Relaxed structures: Sn2SSe3

The amount of Bi in Sn2SSe3 was varied, by putting it in place of one Sn atom (next to 6 Se) in cells of 54, 24 and 12 atoms. In each cell the atoms and the lattice relaxed.

Bi substituting for Sn (next to 6 Se) in Sn2SSe3 (P3m1), 5.56% Bi, relaxed in PBE+D3(BJ):
{"group": "R3m", "cell": {"a": 11.433, "c": 35.65}, "sites": [["Bi", "3a", 0, 0, 0.3898], ["S", "9b", 0.1102, 0.5551, 0.179], ["S", "9b", 0.1106, 0.2212, 0.1797], ["S", "9b", 0.1109, 0.5554, 0.5127], ["Se", "9b", 0.0995, 0.5498, 0.01], ["Se", "9b", 0.111, 0.222, 0.0115], ["Se", "9b", 0.1111, 0.2222, 0.6784], ["Se", "9b", 0.2168, 0.4336, 0.1029], ["Se", "9b", 0.221, 0.1105, 0.5975], ["Se", "9b", 0.2217, 0.4435, 0.9315], ["Se", "9b", 0.2221, 0.1111, 0.7682], ["Se", "9b", 0.2222, 0.4444, 0.5978], ["Se", "9b", 0.2222, 0.1111, 0.1014], ["Sn", "3a", 0, 0, 0.0565], ["Sn", "3a", 0, 0, 0.2207], ["Sn", "3a", 0, 0, 0.5522], ["Sn", "3a", 0, 0, 0.7235], ["Sn", "3a", 0, 0, 0.8865], ["Sn", "18c", 0, 0.3343, 0.39], ["Sn", "18c", 0.0001, 0.3333, 0.8865]]}

Bi substituting for Sn (next to 6 Se) in Sn2SSe3 (P3m1), 12.5% Bi, spin-polarized, relaxed in PBE+D3(BJ):
{"group": "P3m1", "cell": {"a": 7.644, "c": 11.912}, "sites": [["Bi", "1a", 0, 0, 0.5031], ["S", "1b", "1/3", "2/3", 0.8729], ["S", "3d", 0.3329, 0.1665, 0.8719], ["Se", "1b", "1/3", "2/3", 0.3684], ["Se", "1c", "2/3", "1/3", 0.1259], ["Se", "1c", "2/3", "1/3", 0.6373], ["Se", "3d", 0.1664, 0.3328, 0.1266], ["Se", "3d", 0.1739, 0.3479, 0.6413], ["Se", "3d", 0.3481, 0.174, 0.3641], ["Sn", "1a", 0, 0, 0.9927], ["Sn", "3d", 0, 0.5, 0.993], ["Sn", "3d", 0.5, 0, 0.5031]]}

Bi substituting for Sn (next to 6 Se) in Sn2SSe3 (P3m1), 25% Bi, relaxed in PBE+D3(BJ):
12
Lattice="3.8238 0 0 -1.9119 3.3115 0 0 0 23.7532" pbc="T T T"
Se 1.912 1.104 1.483
Se 0 0 4.15
Bi 0 2.208 5.96
Se 1.912 1.104 7.76
S 0 0 10.385
Sn 0 2.208 11.829
Se 1.912 1.104 13.42
Se 0 0 16.259
Sn 0 2.208 17.861
Se 1.912 1.104 19.454
S 0 0 22.197
Sn 0 2.208 23.637
